Relaxed structures: Ga2Al4AsSb5

In Ga2Al4AsSb5, one Sb atom in 15 (site 2 of 5) was replaced by Ge or Te. All runs used one cell of 36 atoms, in which the atoms and the lattice relaxed.

Ga2Al4AsSb5 (C2), relaxed in r2SCAN+rVV10:
{"group": "C2", "cell": {"a": 6.063, "b": 18.165, "c": 6.065, "beta": 90.05}, "sites": [["Al", "4c", 0.2384, 0.4214, 0.7363], ["Al", "4c", 0.2499, 0.7496, 0.7564], ["As", "2b", 0, 0.5006, 0.5], ["Ga", "4c", 0.241, 0.5793, 0.2613], ["Sb", "2a", 0, 0.3368, 0], ["Sb", "2a", 0, 0.6627, 0], ["Sb", "2a", 0, 0.9998, 0], ["Sb", "2b", 0, 0.1652, 0.5], ["Sb", "2b", 0, 0.8343, 0.5]]}

Ga2Al4AsSb5 (C2), relaxed in HSE06:
{"group": "C2", "cell": {"a": 6.081, "b": 18.23, "c": 6.082, "beta": 90.04}, "sites": [["Al", "4c", 0.2387, 0.4211, 0.7368], ["Al", "4c", 0.2498, 0.7498, 0.756], ["As", "2b", 0, 0.5003, 0.5], ["Ga", "4c", 0.2411, 0.5794, 0.261], ["Sb", "2a", 0, 0.3366, 0], ["Sb", "2a", 0, 0.6631, 0], ["Sb", "2a", 0, 0.9996, 0], ["Sb", "2b", 0, 0.1655, 0.5], ["Sb", "2b", 0, 0.8343, 0.5]]}

Ge substituting for Sb (site 2 of 5) in Ga2Al4AsSb5 (C2), 1 in 15, relaxed in r2SCAN:
36
Lattice="-6.0715 0 6.0703 3.0221 -9.0784 6.0566 3.0221 9.0784 6.0566" pbc="T T T"
Sb -0.005 -2.997 3.031
Sb -0.005 2.999 3.031
Al -1.603 -1.415 4.456
Ga 1.577 1.445 4.481
Al 1.505 -4.562 4.568
Sb -3.04 -2.957 6.066
Sb -0.005 -0.002 6.065
Sb -3.04 2.96 6.066
Al 1.508 4.517 7.55
Ga 1.436 -7.633 7.637
Al -1.523 -4.541 7.554
Al -4.477 -1.415 7.675
Al 1.59 -1.435 7.668
Ga -1.579 1.442 7.659
Sb -0.022 -2.981 9.117
As -3.022 0.008 9.121
As 3.018 0.041 9.087
Sb 0.003 2.982 9.121
Ga -1.479 -7.636 10.529
Al 4.445 -1.435 10.506
Al 1.502 -4.539 10.641
Al -1.514 -1.34 10.619
Ga 1.451 1.313 10.642
Al -1.535 4.537 10.634
Sb -3.036 -2.955 12.109
Sb 3 -2.955 12.136
Ge -0.018 -0.024 12.122
Sb 6.04 -0.002 12.11
Sb -3.022 2.95 12.139
Sb 2.986 2.95 12.105
Al -1.539 -4.539 13.604
Al 1.478 -1.34 13.626
Ga -1.488 1.313 13.602
Sb -0.014 -2.981 15.128
As 2.985 0.008 15.123
Sb -0.039 2.982 15.124

Ge substituting for Sb (site 2 of 5) in Ga2Al4AsSb5 (C2), 1 in 15, relaxed in PBEsol:
36
Lattice="-6.0499 0 6.0534 3.0118 -9.0493 6.0403 3.0118 9.0493 6.0403" pbc="T T T"
Sb -0.004 -2.99 3.022
Sb -0.004 2.99 3.022
Al -1.596 -1.409 4.443
Ga 1.57 1.441 4.469
Al 1.501 -4.547 4.559
Sb -3.029 -2.945 6.049
Sb -3.029 2.945 6.049
Sb -0.003 -0.002 6.051
Al -1.516 -4.529 7.53
Al 1.502 4.502 7.526
Ga 1.433 -7.609 7.616
Ga -1.571 1.439 7.64
Al -4.463 -1.409 7.655
Al 1.586 -1.432 7.651
Sb -0.025 -2.975 9.092
As -3.011 0.012 9.097
As 3.007 0.05 9.063
Sb 0.006 2.972 9.098
Ga -1.476 -7.611 10.499
Al 4.429 -1.432 10.475
Al 1.497 -4.524 10.615
Al -1.508 -1.334 10.587
Ga 1.445 1.307 10.61
Al -1.531 4.521 10.609
Sb -3.025 -2.942 12.074
Sb 2.99 -2.942 12.105
Ge -0.018 -0.024 12.089
Sb 6.018 -0.002 12.074
Sb -3.009 2.934 12.111
Sb 2.974 2.934 12.068
Al -1.532 -4.524 13.564
Al 1.473 -1.334 13.592
Ga -1.48 1.307 13.568
Sb -0.01 -2.975 15.086
As 2.976 0.012 15.082
Sb -0.041 2.972 15.081

Ge substituting for Sb (site 2 of 5) in Ga2Al4AsSb5 (C2), 1 in 15, relaxed in r2SCAN+rVV10:
36
Lattice="-6.0503 0 6.0489 3.0116 -9.0471 6.0353 3.0116 9.0471 6.0353" pbc="T T T"
Sb -0.005 -2.987 3.02
Sb -0.005 2.988 3.02
Al -1.598 -1.408 4.439
Ga 1.572 1.44 4.464
Al 1.5 -4.547 4.553
Sb -3.03 -2.945 6.044
Sb -0.005 -0.001 6.044
Sb -3.03 2.946 6.044
Al -1.518 -4.527 7.527
Al 1.503 4.5 7.522
Ga 1.431 -7.608 7.611
Al -4.461 -1.408 7.65
Al 1.585 -1.429 7.642
Ga -1.573 1.437 7.633
Sb -0.023 -2.972 9.085
As -3.01 0.01 9.09
As 3.007 0.046 9.055
Sb 0.004 2.97 9.09
Ga -1.475 -7.61 10.491
Al 4.429 -1.429 10.468
Al 1.497 -4.524 10.605
Al -1.509 -1.333 10.581
Ga 1.446 1.308 10.604
Al -1.53 4.521 10.598
Sb -3.026 -2.943 12.065
Sb 2.99 -2.943 12.094
Ge -0.018 -0.022 12.08
Sb 6.019 -0.001 12.067
Sb -3.011 2.936 12.098
Sb 2.974 2.936 12.062
Al -1.534 -4.524 13.555
Al 1.472 -1.333 13.578
Ga -1.482 1.308 13.556
Sb -0.013 -2.972 15.074
As 2.974 0.01 15.07
Sb -0.04 2.97 15.07

Ge substituting for Sb (site 2 of 5) in Ga2Al4AsSb5 (C2), 1 in 15, relaxed in HSE06:
36
Lattice="-6.0706 0 6.063 3.0091 -9.1097 6.0369 3.0091 9.1097 6.0369" pbc="T T T"
Sb -0.009 -3.003 3.023
Sb -0.009 3.014 3.023
Al -1.606 -1.425 4.449
Ga 1.57 1.445 4.469
Al 1.497 -4.575 4.558
Sb -0.013 -0.002 6.05
Sb -3.044 -2.967 6.054
Sb -3.044 2.979 6.054
Al -1.529 -4.56 7.538
Al 1.494 4.535 7.525
Ga 1.421 -7.665 7.614
Al 1.578 -1.445 7.648
Ga -1.584 1.445 7.642
Al -4.482 -1.425 7.66
Sb -0.034 -2.99 9.09
As -3.027 0.007 9.102
As 3 0.042 9.06
Sb -0.006 3.003 9.097
Ga -1.495 -7.665 10.503
Al 4.423 -1.445 10.471
Al 1.487 -4.555 10.61
Al -1.523 -1.357 10.597
Ga 1.435 1.316 10.612
Al -1.55 4.55 10.607
Sb -3.051 -2.962 12.082
Sb 2.981 -2.962 12.101
Ge -0.035 -0.024 12.091
Sb 6.013 -0.002 12.07
Sb -3.034 2.97 12.117
Sb 2.964 2.97 12.066
Al -1.557 -4.555 13.572
Al 1.453 -1.357 13.585
Ga -1.505 1.316 13.57
Sb -0.036 -2.99 15.092
As 2.958 0.007 15.08
Sb -0.064 3.003 15.085

Te substituting for Sb (site 2 of 5) in Ga2Al4AsSb5 (C2), 1 in 15, relaxed in r2SCAN:
36
Lattice="-6.1724 0 6.1733 3.0082 -9.0783 6.0953 3.0082 9.0783 6.0953" pbc="T T T"
Sb -0.026 -2.992 3.061
Sb -0.026 3.011 3.061
Al -1.647 -1.435 4.513
Ga 1.535 1.423 4.507
Al 1.487 -4.554 4.603
Sb 3.01 -2.96 6.102
Sb -3.112 -2.948 6.147
Sb -0.063 0.01 6.11
Sb -3.112 2.963 6.147
Sb 3 2.971 6.081
Sb -6.162 0.01 6.185
Al -1.605 -4.547 7.625
Al 1.469 4.524 7.614
Ga 1.421 -7.656 7.71
Al 1.514 -1.435 7.7
Ga -1.649 1.421 7.726
Al -4.578 -1.435 7.782
As -0.084 -9.053 9.176
Sb -0.069 -3 9.185
As -3.132 0.025 9.214
As 2.982 -0.024 9.156
Sb -0.088 3.008 9.177
Al -1.722 -1.467 10.611
Al 4.45 -1.435 10.612
Ga 1.571 1.464 10.557
Ga -1.567 -7.657 10.664
Al 1.439 -4.565 10.736
Al -1.612 4.532 10.764
Sb 2.955 -2.96 12.21
Te -0.104 0.036 12.243
Sb 2.965 2.971 12.231
Al -1.647 -4.565 13.749
Al 1.514 -1.467 13.874
Ga -1.779 1.464 13.928
Sb -0.139 -3 15.3
Sb -0.12 3.008 15.308

Te substituting for Sb (site 2 of 5) in Ga2Al4AsSb5 (C2), 1 in 15, relaxed in PBEsol:
36
Lattice="-6.1318 0 6.1328 3.0116 -9.0798 6.0785 3.0116 9.0798 6.0785" pbc="T T T"
Sb -0.018 -3.001 3.048
Sb -0.018 3.009 3.048
Al -1.629 -1.436 4.486
Ga 1.536 1.423 4.489
Al 1.495 -4.551 4.592
Sb 3.015 -2.962 6.087
Sb -3.084 -2.949 6.115
Sb -6.119 0.004 6.147
Sb -0.049 0.004 6.082
Sb -3.084 2.954 6.115
Sb 2.996 2.967 6.057
Al -1.577 -4.541 7.591
Al 1.481 4.529 7.583
Ga 1.44 -7.657 7.686
Al -4.539 -1.436 7.744
Al 1.527 -1.432 7.672
Ga -1.622 1.42 7.688
As -0.06 -9.052 9.139
Sb -0.042 -3.005 9.148
As 2.994 -0.025 9.127
Sb -0.07 3.006 9.136
Sb -3.087 -6.074 9.172
As -3.096 0.027 9.168
Ga 1.59 1.483 10.524
Ga -1.535 -7.66 10.62
Al -1.687 -1.466 10.562
Al 4.46 -1.432 10.582
Al 1.459 -4.566 10.7
Al -1.58 4.539 10.717
Sb 2.972 -2.962 12.166
Te -0.072 0.027 12.193
Sb 2.991 2.967 12.197
Al -1.604 -4.566 13.686
Al 1.543 -1.466 13.825
Ga -1.735 1.483 13.863
Sb -0.103 -3.005 15.238

Te substituting for Sb (site 2 of 5) in Ga2Al4AsSb5 (C2), 1 in 15, relaxed in r2SCAN+rVV10:
36
Lattice="-6.1538 0 6.1548 2.9956 -9.0357 6.0736 2.9956 9.0357 6.0736" pbc="T T T"
Sb -0.027 -2.978 3.05
Sb -0.027 2.997 3.05
Al -1.643 -1.427 4.495
Ga 1.529 1.415 4.49
Al 1.48 -4.535 4.588
Sb -3.104 -2.93 6.128
Sb 2.997 -2.944 6.08
Sb -0.065 0.013 6.088
Sb -3.104 2.946 6.128
Sb 2.988 2.954 6.06
Sb -6.143 0.013 6.167
Al -1.603 -4.527 7.599
Al 1.461 4.501 7.586
Ga 1.412 -7.62 7.685
Al 1.505 -1.428 7.674
Ga -1.646 1.413 7.702
Al -4.565 -1.427 7.76
As -0.089 -9.007 9.144
As 2.969 -0.024 9.124
Sb -0.091 2.993 9.147
Sb -0.073 -2.986 9.155
As -3.124 0.029 9.185
Ga 1.562 1.453 10.52
Ga -1.566 -7.622 10.627
Al -1.718 -1.457 10.577
Al 4.432 -1.428 10.574
Al 1.43 -4.546 10.701
Al -1.61 4.509 10.73
Sb 2.94 -2.944 12.168
Te -0.108 0.043 12.201
Sb 2.949 2.954 12.188
Al -1.647 -4.546 13.701
Al 1.502 -1.457 13.826
Ga -1.778 1.453 13.883
Sb -0.144 -2.986 15.248
Sb -0.126 2.993 15.255

Te substituting for Sb (site 2 of 5) in Ga2Al4AsSb5 (C2), 1 in 15, relaxed in HSE06:
36
Lattice="-6.1514 0 6.1532 3.0213 -9.0838 6.0989 3.0213 9.0838 6.0989" pbc="T T T"
Sb -0.018 -2.995 3.058
Sb -0.018 3.012 3.058
Al -1.633 -1.436 4.509
Ga 1.547 1.431 4.512
Al 1.5 -4.544 4.606
Sb -3.094 -2.957 6.135
Sb -0.045 0.001 6.107
Sb -3.094 2.966 6.135
Sb 3.011 2.976 6.089
Sb -6.143 0.001 6.163
Al -1.583 -4.548 7.617
Al 1.485 4.54 7.61
Ga 1.438 -7.653 7.704
Al 1.534 -1.439 7.7
Ga -1.624 1.43 7.714
Al -4.555 -1.436 7.761
As -0.063 -9.061 9.169
Sb -0.045 -3.008 9.176
As -3.103 0.022 9.2
As 3.003 -0.032 9.157
Sb -0.06 3.012 9.169
Al -1.685 -1.468 10.603
Al 4.472 -1.439 10.614
Ga 1.596 1.462 10.553
Ga -1.542 -7.654 10.655
Al 1.463 -4.564 10.731
Al -1.583 4.536 10.752
Sb 2.978 -2.964 12.206
Te -0.072 0.029 12.234
Sb 2.995 2.976 12.225
Sb -3.123 -2.964 12.262
Al -1.608 -4.564 13.737
Al 1.541 -1.468 13.865
Ga -1.741 1.462 13.915
Sb -0.1 -3.008 15.292
Sb -0.085 3.012 15.299
